Relaxed structures: Cd2Zn3S2Se3

Films of Cd2Zn3S2Se3 with (100) faces were cut to different thicknesses. Each has the bulk's composition, and bare surfaces. Indices refer to the conventional cell of the ordered crystal (Imm2). The in-plane lattice was held at the bulk's, and all atoms relaxed.

Cd2Zn3S2Se3 (Imm2), relaxed in HSE06:
{"group": "Imm2", "cell": {"a": 4.054, "b": 4.071, "c": 29.054}, "sites": [["Cd", "2a", 0, 0, 0.4031], ["Cd", "2a", 0, 0, 0.7885], ["S", "2b", 0, 0.5, 0.1497], ["S", "2b", 0, 0.5, 0.7361], ["Se", "2b", 0, 0.5, 0.346], ["Se", "2b", 0, 0.5, 0.5577], ["Se", "2b", 0, 0.5, 0.9608], ["Zn", "2a", 0, 0, 0.0091], ["Zn", "2a", 0, 0, 0.1929], ["Zn", "2a", 0, 0, 0.6061]]}

The (100) surface of Cd2Zn3S2Se3 (Imm2), 4.0 Å film, relaxed in HSE06:
20
Lattice="4.0696 0 0 0 29.0794 0 0 0 15.0008" pbc="T T F"
Se 0 3.958 5.958
Se 0 15.631 6.046
Se 0 27.65 6.261
S 0 21.598 6.591
S 0 10.067 6.922
Zn 2.035 14.688 6.955
Zn 2.035 26.55 6.952
Cd 2.035 2.872 7.096
Cd 0 6.015 7.493
Zn 2.035 9.097 7.461
Cd 2.035 20.555 7.508
Zn 0 23.636 7.54
Cd 0 17.412 7.905
Zn 0 0.149 8.046
Zn 0 12.011 8.049
S 2.035 24.607 8.079
S 2.035 7.058 8.41
Se 2.035 13.11 8.74
Se 2.035 1.091 8.955
Se 2.035 18.498 9.043

The (100) surface of Cd2Zn3S2Se3 (Imm2), 4.0 Å film, relaxed in PBEsol:
20
Lattice="4.024 0 0 0 28.7393 0 0 0 15.0008" pbc="T T F"
Se 0 3.941 6.032
Se 0 15.371 6.063
Se 0 27.236 6.246
S 0 21.453 6.586
S 0 9.975 6.723
Zn 2.012 14.464 7.015
Zn 2.012 26.194 7.032
Cd 2.012 2.843 7.171
Zn 2.012 9.032 7.323
Cd 0 6.003 7.527
Cd 2.012 20.372 7.474
Zn 0 23.401 7.677
Cd 0 17.213 7.83
Zn 0 0.094 7.986
Zn 0 11.825 7.969
S 2.012 24.345 8.278
S 2.012 7.083 8.414
Se 2.012 12.867 8.755
Se 2.012 1.001 8.937
Se 2.012 18.31 8.969

The (100) surface of Cd2Zn3S2Se3 (Imm2), 4.0 Å film, relaxed in r2SCAN:
20
Lattice="4.0467 0 0 0 29.0167 0 0 0 15.0008" pbc="T T F"
Se 0 3.938 5.942
Se 0 15.585 6.033
Se 0 27.6 6.269
S 0 21.556 6.588
S 0 10.048 6.944
Zn 2.023 14.664 6.959
Zn 2.023 26.506 6.963
Cd 2.023 2.854 7.106
Cd 0 5.997 7.474
Zn 2.023 9.081 7.48
Cd 2.023 20.505 7.527
Zn 0 23.59 7.521
Cd 0 17.363 7.894
Zn 0 0.155 8.041
Zn 0 11.998 8.038
S 2.023 24.557 8.057
S 2.023 7.047 8.413
Se 2.023 13.092 8.731
Se 2.023 1.076 8.968
Se 2.023 18.447 9.059

The (100) surface of Cd2Zn3S2Se3 (Imm2), 6.0 Å film, relaxed in HSE06:
30
Lattice="4.0696 0 0 0 29.0794 0 0 0 17.0016" pbc="T T F"
Se 0 4.475 6.185
Se 0 15.675 6.239
S 0 22.144 6.446
Se 0 27.443 6.358
S 0 10.085 6.49
Cd 2.035 3.043 6.771
Zn 2.035 14.542 6.838
Cd 2.035 20.827 6.818
Zn 2.035 9.07 6.922
Zn 2.035 26.293 6.918
Se 2.035 1.077 8.501
Cd 0 5.793 8.501
S 2.035 7.374 8.501
Zn 0 11.306 8.501
Se 2.035 12.768 8.501
Cd 0 17.088 8.501
Se 2.035 18.813 8.501
Zn 0 23.291 8.501
S 2.035 24.606 8.501
Zn 0 28.691 8.501
Zn 2.035 9.07 10.08
Zn 2.035 26.293 10.083
Cd 2.035 3.043 10.231
Zn 2.035 14.542 10.164
Cd 2.035 20.827 10.184
S 0 10.085 10.512
S 0 22.144 10.555
Se 0 27.443 10.643
Se 0 4.475 10.817
Se 0 15.675 10.762

The (100) surface of Cd2Zn3S2Se3 (Imm2), 6.0 Å film, relaxed in PBEsol:
30
Lattice="4.024 0 0 0 28.7393 0 0 0 17.0016" pbc="T T F"
Se 0 4.442 6.186
Se 0 15.487 6.236
Se 0 27.126 6.364
S 0 9.983 6.492
S 0 21.904 6.452
Cd 2.012 3.023 6.831
Zn 2.012 14.38 6.883
Cd 2.012 20.591 6.874
Zn 2.012 8.985 6.968
Zn 2.012 25.994 6.967
Se 2.012 1.037 8.501
Cd 0 5.709 8.501
S 2.012 7.282 8.501
Zn 0 11.155 8.501
Se 2.012 12.6 8.501
Cd 0 16.842 8.501
Se 2.012 18.561 8.501
Zn 0 23.004 8.501
S 2.012 24.298 8.501
Zn 0 28.326 8.501
Zn 2.012 8.985 10.034
Zn 2.012 25.994 10.035
Zn 2.012 14.38 10.119
Cd 2.012 20.591 10.127
Cd 2.012 3.023 10.171
S 0 9.983 10.509
S 0 21.904 10.55
Se 0 27.126 10.637
Se 0 4.442 10.816
Se 0 15.487 10.766

The (100) surface of Cd2Zn3S2Se3 (Imm2), 6.0 Å film, relaxed in r2SCAN:
30
Lattice="4.0467 0 0 0 29.0167 0 0 0 17.0016" pbc="T T F"
Se 0 4.475 6.182
Se 0 15.615 6.236
Se 0 27.377 6.365
S 0 10.073 6.494
S 0 22.124 6.453
Cd 2.023 3.038 6.8
Cd 2.023 20.794 6.85
Zn 2.023 9.072 6.947
Zn 2.023 14.504 6.862
Zn 2.023 26.243 6.944
Se 2.023 1.05 8.501
Cd 0 5.777 8.501
S 2.023 7.373 8.501
Zn 0 11.274 8.501
Se 2.023 12.728 8.501
Cd 0 17.017 8.501
Se 2.023 18.756 8.501
Zn 0 23.249 8.501
S 2.023 24.554 8.501
Zn 0 28.607 8.501
Zn 2.023 9.072 10.054
Zn 2.023 14.504 10.14
Zn 2.023 26.243 10.058
Cd 2.023 3.038 10.202
Cd 2.023 20.794 10.152
S 0 10.073 10.508
S 0 22.124 10.549
Se 0 27.377 10.637
Se 0 4.475 10.82
Se 0 15.615 10.765

The (100) surface of Cd2Zn3S2Se3 (Imm2), 8.0 Å film, relaxed in HSE06:
40
Lattice="4.0696 0 0 0 29.0794 0 0 0 19.0024" pbc="T T F"
Se 0 4.485 6.095
Se 0 15.612 6.113
Se 0 27.394 6.341
S 0 22.19 6.403
S 0 10.082 6.515
Cd 2.035 3.123 6.87
Zn 2.035 14.559 6.861
Cd 2.035 20.912 6.913
Zn 2.035 26.313 7.044
Zn 2.035 9.128 7.069
Cd 0 17.189 8.206
Cd 0 5.907 8.283
Zn 0 28.79 8.337
Zn 0 11.419 8.408
Zn 0 23.345 8.403
Se 2.035 1.133 8.526
Se 2.035 18.855 8.49
S 2.035 7.427 8.619
Se 2.035 12.846 8.556
S 2.035 24.625 8.597
S 0 10.086 10.406
S 0 21.967 10.383
Se 0 27.386 10.446
Se 0 4.316 10.512
Se 0 15.673 10.477
Zn 2.035 8.805 10.6
Zn 2.035 25.958 10.594
Zn 2.035 14.25 10.666
Cd 2.035 20.446 10.719
Cd 2.035 2.649 10.797
Zn 0 23.667 11.934
Zn 0 11.773 11.959
Zn 0 0.019 12.141
Cd 0 6.372 12.089
Cd 0 17.663 12.132
S 2.035 24.622 12.487
S 2.035 7.65 12.599
Se 2.035 12.854 12.662
Se 2.035 1.072 12.89
Se 2.035 19.025 12.907

The (100) surface of Cd2Zn3S2Se3 (Imm2), 8.0 Å film, relaxed in PBEsol:
40
Lattice="4.024 0 0 0 28.7393 0 0 0 19.0024" pbc="T T F"
Se 0 4.446 6.102
Se 0 15.425 6.124
Se 0 27.07 6.349
S 0 21.947 6.423
S 0 9.979 6.532
Cd 2.012 3.109 6.938
Zn 2.012 14.403 6.915
Cd 2.012 20.682 6.993
Zn 2.012 9.045 7.125
Zn 2.012 26.015 7.094
Cd 0 16.958 8.223
Cd 0 5.833 8.288
Zn 0 28.432 8.34
Zn 0 11.275 8.425
Zn 0 23.069 8.415
Se 2.012 1.098 8.534
Se 2.012 18.618 8.524
S 2.012 7.342 8.637
Se 2.012 12.688 8.577
S 2.012 24.329 8.611
S 0 9.959 10.391
S 0 21.712 10.365
Se 0 27.058 10.425
Se 0 4.248 10.479
Se 0 15.467 10.468
Zn 2.012 8.699 10.587
Zn 2.012 25.645 10.577
Zn 2.012 14.062 10.662
Cd 2.012 20.203 10.715
Cd 2.012 2.588 10.779
Zn 0 11.646 11.909
Zn 0 23.415 11.878
Cd 0 6.312 12.009
Zn 0 0.033 12.087
Cd 0 17.479 12.064
S 2.012 24.349 12.47
S 2.012 7.577 12.579
Se 2.012 12.7 12.653
Se 2.012 1.055 12.878
Se 2.012 18.816 12.901

The (100) surface of Cd2Zn3S2Se3 (Imm2), 8.0 Å film, relaxed in r2SCAN:
40
Lattice="4.0467 0 0 0 29.0167 0 0 0 19.0024" pbc="T T F"
Se 0 4.485 6.089
Se 0 15.554 6.117
Se 0 27.325 6.349
S 0 22.168 6.414
S 0 10.066 6.53
Cd 2.023 3.126 6.906
Zn 2.023 14.525 6.887
Cd 2.023 20.886 6.968
Zn 2.023 9.127 7.104
Zn 2.023 26.261 7.067
Cd 0 17.124 8.213
Cd 0 5.897 8.278
Zn 0 28.706 8.34
Zn 0 11.39 8.417
Zn 0 23.308 8.405
Se 2.023 1.106 8.522
Se 2.023 18.804 8.509
S 2.023 7.427 8.635
Se 2.023 12.811 8.562
S 2.023 24.578 8.602
S 0 10.07 10.4
S 0 21.935 10.368
Se 0 27.319 10.441
Se 0 4.295 10.494
Se 0 15.614 10.48
Zn 2.023 8.8 10.598
Zn 2.023 25.898 10.586
Zn 2.023 14.198 10.662
Cd 2.023 20.406 10.725
Cd 2.023 2.616 10.789
Zn 0 11.753 11.936
Zn 0 23.635 11.899
Cd 0 6.377 12.035
Zn 0 0.017 12.115
Cd 0 17.635 12.096
S 2.023 24.574 12.472
S 2.023 7.66 12.589
Se 2.023 12.817 12.653
Se 2.023 1.046 12.885
Se 2.023 18.993 12.913
